Hexagonal CrMoCN from first principles

The starting structure is that of MoN (P6_3/mmc), with half of the N replaced by C and half of the Mo replaced by Cr in one ordered arrangement.

The DFT code relaxed the cell in PBEsol, with the DFT code's soft PAW datasets, plane waves to 420 eV, Gaussian smearing of 0.1 eV. A copy was also relaxed with the machine-learned potential PET-OMat-S and r2SCAN.

Computing times, on virtual CPUs of a shared Intel Xeon (Granite Rapids) server
Method | k-points | One run
PBEsol | 14×14×3 | 51 s on 1 CPU
r2SCAN | 14×14×3 | 32 s on 1 CPU
PET-OMat-S | n/a | under 1 s on 1 CPU
One run is the wall time to compute the 8-atom cell from scratch, at fixed geometry with those k-points, plus any analysis of its bands, orbitals and charges, which differs between methods.

The density of states is a broadened average over interpolated bands, and can be 20% or more from the value at the Fermi level itself. The properties listed below are for a state with no moment on Cr. The formation energy's elemental references include diamond-cubic C.

Hexagonal, P-6m2 (No. 187), with a = 2.767 Å, c = 10.837 Å
C 2h (1/3, 2/3, 0.3844)
N 2g (0, 0, 0.1135)
Cr 1e (2/3, 1/3, 0), 1f (2/3, 1/3, 1/2)
Mo 2i (2/3, 1/3, 0.2506)

Formation energy (eV/atom): PBEsol gives −0.364, PET-OMat-S gives −0.268, r2SCAN gives −0.228
Volume per atom (Å³): PBEsol gives 8.98, PET-OMat-S gives 9.22, r2SCAN gives 9.14
Bulk modulus (GPa): PBEsol gives 371, PET-OMat-S gives 344, r2SCAN gives 361
Density of states at E_F (states/eV per atom): PBEsol gives 0.37, r2SCAN gives 0.37
Shear modulus (GPa): PBEsol gives 258, PET-OMat-S gives 213, r2SCAN gives 252
Debye temperature from elasticity (K): PBEsol gives 898, PET-OMat-S gives 821, r2SCAN gives 889
Highest phonon at Γ (cm⁻¹): PBEsol gives 723, PET-OMat-S gives 713

It has no band gap in PBEsol, and the states at the Fermi level are mainly Cr d and Mo d.

At 0 K, PBEsol finds no imaginary vibration at the zone centre.